Relaxed structures from a DFT study of As on Ga's site in GaN (P63mc)

They can include metastable forms, forms that only their symmetry keeps from distorting, and reference structures, such as a clean host or a free molecule. Many lattices were held, and may come from another functional.

A supercell with the defect (1 As, 35 Ga and 36 N atoms, charge +2), relaxed in r2SCAN:
72
Lattice="9.567 0 0 4.7835 8.2853 0 0 0 10.3854" pbc="T T T"
As 9.57 1.844 -0.001
Ga 3.225 1.876 0.02
Ga 6.348 1.876 0.02
Ga 4.786 4.606 0.005
Ga 7.931 4.618 0.02
Ga 11.208 4.618 0.02
Ga 6.369 7.324 0.02
Ga 12.77 7.324 0.02
Ga 9.57 7.367 0.017
N 9.564 1.839 1.838
N 3.188 1.843 1.954
N 6.373 1.842 1.954
N 4.781 4.601 1.956
N 7.965 4.601 1.954
N 11.163 4.601 1.954
N 6.373 7.359 1.954
N 9.564 7.362 1.963
N 12.756 7.359 1.954
Ga 1.634 0.894 2.597
Ga 4.781 0.913 2.611
Ga 7.928 0.894 2.597
Ga 3.193 3.684 2.614
Ga 6.368 3.684 2.614
Ga 9.564 3.73 2.597
Ga 4.781 6.434 2.614
Ga 7.974 6.445 2.611
Ga 11.154 6.445 2.611
N 1.592 0.926 4.533
N 7.981 0.926 4.533
N 9.57 3.678 4.533
N 4.786 0.924 4.559
N 3.191 3.684 4.56
N 6.381 3.684 4.56
N 4.786 6.447 4.56
N 7.974 6.446 4.559
N 11.165 6.446 4.559
Ga 3.194 1.846 5.19
Ga 6.379 1.846 5.19
Ga 9.57 1.844 5.167
Ga 4.786 4.605 5.195
Ga 7.972 4.606 5.19
Ga 11.167 4.606 5.19
Ga 6.379 7.364 5.19
Ga 9.57 7.367 5.195
Ga 12.76 7.364 5.19
N 9.564 1.839 7.131
N 3.181 1.836 7.159
N 6.38 1.836 7.159
N 4.781 4.6 7.15
N 7.975 4.598 7.159
N 11.154 4.598 7.159
N 6.376 7.368 7.159
N 9.564 7.362 7.15
N 12.753 7.368 7.159
Ga 1.585 0.922 7.733
Ga 7.976 0.922 7.733
Ga 9.564 3.672 7.733
Ga 4.781 0.912 7.777
Ga 3.19 3.682 7.778
Ga 6.371 3.682 7.778
Ga 4.781 6.438 7.778
Ga 7.975 6.445 7.777
Ga 11.153 6.445 7.777
N 4.786 0.919 9.743
N 3.193 3.685 9.739
N 6.38 3.685 9.739
N 4.786 6.446 9.739
N 7.978 6.448 9.743
N 11.161 6.448 9.743
N 1.505 0.977 9.777
N 8.068 0.977 9.777
N 9.57 3.578 9.777

A supercell with the defect (1 As, 95 Ga and 96 N atoms, charge +2), relaxed in r2SCAN:
192
Lattice="12.756 0 0 6.378 11.047 0 0 0 15.5782" pbc="T T T"
Ga 3.226 1.874 0.02
Ga 9.532 1.874 0.02
Ga 4.796 4.61 0.001
Ga 7.961 4.61 0.001
Ga 11.116 4.619 0.02
Ga 14.397 4.619 0.02
Ga 6.378 7.351 0.001
Ga 9.566 7.364 -0.001
Ga 12.757 7.37 0.006
Ga 15.947 7.364 -0.001
Ga 7.963 10.079 0.02
Ga 11.167 10.125 0.006
Ga 14.348 10.125 0.006
Ga 17.551 10.079 0.02
N 12.756 1.841 1.838
N 3.189 1.844 1.955
N 6.378 1.841 1.95
N 9.567 1.844 1.955
N 4.782 4.602 1.953
N 7.972 4.602 1.953
N 11.158 4.601 1.955
N 14.353 4.601 1.955
N 6.377 7.364 1.953
N 9.566 7.363 1.951
N 12.756 7.363 1.956
N 15.945 7.363 1.95
N 7.969 10.123 1.955
N 11.16 10.126 1.956
N 14.351 10.126 1.956
N 17.542 10.124 1.955
Ga 1.637 0.894 2.603
Ga 4.795 0.915 2.606
Ga 7.961 0.915 2.605
Ga 11.118 0.895 2.603
Ga 3.199 3.688 2.613
Ga 6.377 3.682 2.602
Ga 9.555 3.688 2.614
Ga 12.755 3.731 2.603
Ga 4.784 6.443 2.602
Ga 7.971 6.443 2.603
Ga 11.16 6.456 2.606
Ga 14.352 6.456 2.605
Ga 6.378 9.192 2.614
Ga 9.577 9.197 2.606
Ga 12.756 9.205 2.605
Ga 15.935 9.197 2.606
N 1.586 0.926 4.534
N 11.172 0.926 4.534
N 12.757 3.672 4.533
N 4.783 0.921 4.553
N 7.975 0.921 4.553
N 3.19 3.683 4.555
N 6.379 3.682 4.553
N 9.568 3.683 4.555
N 4.784 6.445 4.553
N 7.974 6.445 4.553
N 11.163 6.443 4.553
N 14.351 6.443 4.553
N 6.379 9.206 4.555
N 9.567 9.207 4.553
N 12.757 9.206 4.554
N 15.947 9.207 4.553
Ga 3.193 1.844 5.197
Ga 6.379 1.843 5.199
Ga 9.565 1.844 5.197
Ga 12.757 1.842 5.203
Ga 4.788 4.605 5.2
Ga 7.97 4.605 5.2
Ga 11.159 4.605 5.197
Ga 14.355 4.605 5.197
Ga 6.379 7.361 5.2
Ga 9.567 7.364 5.199
Ga 12.757 7.366 5.199
Ga 15.947 7.364 5.199
Ga 7.973 10.123 5.197
Ga 11.164 10.126 5.199
Ga 14.351 10.126 5.199
Ga 17.541 10.123 5.197
N 3.186 1.84 7.148
N 9.568 1.84 7.148
N 11.163 4.601 7.148
N 14.348 4.601 7.148
N 7.972 10.128 7.148
N 17.539 10.128 7.148
N 6.377 1.84 7.151
N 12.755 1.841 7.151
N 4.782 4.602 7.152
N 7.972 4.602 7.152
N 6.377 7.365 7.152
N 9.567 7.364 7.152
N 12.755 7.364 7.152
N 15.944 7.364 7.152
N 11.16 10.126 7.152
N 14.351 10.126 7.152
Ga 1.597 0.918 7.789
Ga 4.784 0.92 7.789
Ga 7.971 0.92 7.789
Ga 11.158 0.919 7.788
Ga 3.188 3.682 7.788
Ga 6.377 3.682 7.79
Ga 9.566 3.682 7.788
Ga 12.755 3.686 7.789
Ga 4.782 6.444 7.79
Ga 7.972 6.444 7.79
Ga 11.161 6.445 7.789
Ga 14.35 6.445 7.789
Ga 6.377 9.205 7.789
Ga 9.567 9.205 7.789
Ga 12.756 9.206 7.789
Ga 15.944 9.205 7.789
N 1.597 0.92 9.75
N 4.783 0.922 9.749
N 7.974 0.922 9.749
N 11.16 0.92 9.749
N 6.378 3.683 9.747
N 12.756 3.686 9.75
N 4.783 6.445 9.747
N 7.974 6.445 9.747
N 11.162 6.444 9.749
N 14.351 6.444 9.749
N 9.567 9.207 9.749
N 12.757 9.207 9.746
N 15.947 9.207 9.749
N 3.188 3.683 9.75
N 9.569 3.683 9.75
N 6.379 9.208 9.75
Ga 3.193 1.843 10.378
Ga 6.378 1.843 10.381
Ga 9.564 1.843 10.378
Ga 12.756 1.842 10.352
Ga 4.786 4.605 10.379
Ga 7.971 4.605 10.379
Ga 11.159 4.607 10.378
Ga 14.353 4.607 10.378
Ga 6.378 7.363 10.379
Ga 9.567 7.365 10.381
Ga 12.756 7.367 10.38
Ga 15.946 7.365 10.381
Ga 7.974 10.123 10.378
Ga 11.163 10.127 10.38
Ga 14.35 10.127 10.38
Ga 17.539 10.124 10.378
N 6.377 1.84 12.344
N 12.755 1.841 12.33
N 4.782 4.602 12.34
N 7.971 4.602 12.34
N 6.377 7.364 12.34
N 9.566 7.365 12.344
N 12.755 7.365 12.341
N 15.943 7.365 12.344
N 11.161 10.126 12.341
N 14.349 10.126 12.341
N 3.183 1.839 12.354
N 9.571 1.84 12.354
N 11.164 4.599 12.354
N 14.346 4.599 12.354
N 7.97 10.131 12.354
N 17.54 10.131 12.355
Ga 1.588 0.923 12.923
Ga 11.166 0.923 12.923
Ga 12.755 3.676 12.923
Ga 4.787 0.915 12.972
Ga 7.968 0.916 12.972
Ga 3.195 3.686 12.972
Ga 6.377 3.682 12.974
Ga 9.558 3.687 12.971
Ga 4.782 6.443 12.974
Ga 7.971 6.444 12.974
Ga 11.162 6.45 12.972
Ga 14.347 6.45 12.972
Ga 6.377 9.196 12.972
Ga 9.572 9.204 12.972
Ga 12.755 9.206 12.975
Ga 15.938 9.205 12.972
N 4.767 0.919 14.935
N 7.991 0.919 14.935
N 3.19 3.683 14.934
N 6.378 3.68 14.934
N 9.566 3.684 14.934
N 4.781 6.446 14.934
N 7.976 6.446 14.934
N 11.173 6.431 14.935
N 14.341 6.431 14.935
N 6.379 9.204 14.934
N 9.561 9.222 14.935
N 12.757 9.207 14.936
N 15.953 9.223 14.935
N 1.499 0.975 14.971
N 11.258 0.976 14.972
N 12.756 3.573 14.971
Ga 6.379 1.843 15.577
As 12.757 1.842 15.576

A supercell with the defect (1 As, 35 Ga and 36 N atoms, charge +2), relaxed in HSE06 with r2SCAN's correction to the forces for the k-mesh:
72
Lattice="9.5511 0 0 4.7755 8.2715 0 0 0 10.3603" pbc="T T T"
Ga 3.219 1.873 0.019
Ga 6.337 1.873 0.019
Ga 4.778 4.598 0.004
Ga 7.917 4.61 0.019
Ga 11.19 4.61 0.019
Ga 6.358 7.31 0.019
Ga 12.749 7.31 0.019
Ga 9.553 7.355 0.016
N 9.549 1.836 1.829
N 3.183 1.839 1.95
N 6.363 1.839 1.95
N 7.953 4.592 1.95
N 11.144 4.593 1.95
N 6.362 7.347 1.95
N 12.734 7.347 1.95
N 4.773 4.593 1.952
N 9.548 7.35 1.958
Ga 1.633 0.892 2.59
Ga 4.773 0.912 2.604
Ga 7.914 0.892 2.59
Ga 3.188 3.678 2.607
Ga 6.358 3.678 2.607
Ga 9.549 3.724 2.59
Ga 4.773 6.423 2.607
Ga 7.961 6.434 2.603
Ga 11.136 6.434 2.603
N 1.589 0.925 4.522
N 4.778 0.923 4.548
N 7.968 0.925 4.522
N 3.186 3.678 4.55
N 6.371 3.678 4.55
N 9.554 3.672 4.522
N 4.778 6.436 4.55
N 7.961 6.435 4.548
N 11.147 6.435 4.548
Ga 3.188 1.843 5.176
Ga 6.367 1.843 5.176
Ga 9.554 1.84 5.153
Ga 4.778 4.598 5.183
Ga 7.958 4.598 5.176
Ga 11.149 4.598 5.176
Ga 6.369 7.351 5.176
Ga 9.553 7.355 5.181
Ga 12.738 7.351 5.176
N 3.176 1.833 7.143
N 6.37 1.833 7.143
N 9.548 1.836 7.114
N 4.773 4.593 7.135
N 7.962 4.59 7.143
N 11.135 4.59 7.143
N 6.365 7.356 7.143
N 9.548 7.35 7.135
N 12.732 7.356 7.143
Ga 1.582 0.921 7.711
Ga 7.964 0.921 7.711
Ga 9.549 3.666 7.711
Ga 4.773 0.911 7.758
Ga 3.185 3.677 7.759
Ga 6.361 3.677 7.759
Ga 4.773 6.427 7.759
Ga 7.962 6.435 7.758
Ga 11.135 6.435 7.758
N 4.778 0.919 9.721
N 3.187 3.679 9.717
N 6.369 3.679 9.717
N 4.778 6.435 9.717
N 7.964 6.437 9.721
N 11.143 6.437 9.721
N 1.498 0.978 9.756
N 8.058 0.977 9.756
N 9.554 3.567 9.756
As 9.553 1.84 10.358

A supercell with the defect (1 As, 35 Ga and 36 N atoms, charge +2), relaxed in PBEsol with r2SCAN's correction to the forces for the k-mesh:
72
Lattice="9.5416 0 0 4.7708 8.2633 0 0 0 10.3637" pbc="T T T"
Ga 3.217 1.871 0.02
Ga 6.33 1.871 0.02
Ga 4.773 4.593 0.006
Ga 7.909 4.608 0.02
Ga 11.179 4.607 0.02
Ga 6.353 7.302 0.02
Ga 9.544 7.348 0.018
Ga 12.735 7.302 0.02
N 9.539 1.834 1.846
N 3.18 1.837 1.95
N 6.356 1.837 1.95
N 4.768 4.588 1.951
N 7.944 4.588 1.95
N 11.133 4.588 1.95
N 6.356 7.339 1.95
N 9.539 7.342 1.958
N 12.722 7.339 1.95
Ga 1.631 0.891 2.594
Ga 4.768 0.911 2.606
Ga 7.906 0.891 2.594
Ga 3.185 3.674 2.609
Ga 6.351 3.674 2.609
Ga 9.539 3.72 2.594
Ga 4.768 6.416 2.609
Ga 7.953 6.427 2.606
Ga 11.125 6.428 2.606
N 1.589 0.924 4.525
N 4.774 0.922 4.549
N 7.96 0.924 4.525
N 9.545 3.67 4.525
N 7.954 6.429 4.549
N 11.136 6.429 4.549
N 3.183 3.675 4.55
N 6.365 3.675 4.55
N 4.774 6.43 4.55
Ga 3.186 1.842 5.18
Ga 6.361 1.842 5.18
Ga 9.544 1.839 5.157
Ga 4.773 4.593 5.185
Ga 7.95 4.594 5.179
Ga 11.138 4.594 5.179
Ga 6.363 7.344 5.179
Ga 9.544 7.348 5.184
Ga 12.726 7.344 5.179
N 3.174 1.831 7.143
N 6.362 1.831 7.143
N 9.539 1.834 7.117
N 4.768 4.588 7.135
N 7.952 4.586 7.143
N 11.125 4.586 7.143
N 6.358 7.347 7.143
N 9.539 7.343 7.135
N 12.719 7.347 7.143
Ga 1.582 0.919 7.715
Ga 7.954 0.919 7.715
Ga 9.539 3.664 7.715
Ga 4.768 0.91 7.761
Ga 3.181 3.673 7.762
Ga 6.354 3.673 7.762
Ga 4.768 6.42 7.762
Ga 7.954 6.428 7.761
Ga 11.124 6.428 7.761
N 4.774 0.917 9.722
N 3.184 3.676 9.718
N 6.363 3.676 9.718
N 4.774 6.428 9.718
N 7.958 6.432 9.722
N 11.131 6.432 9.722
N 1.511 0.968 9.751
N 8.037 0.968 9.751
N 9.544 3.581 9.751
As 9.545 1.839 10.362
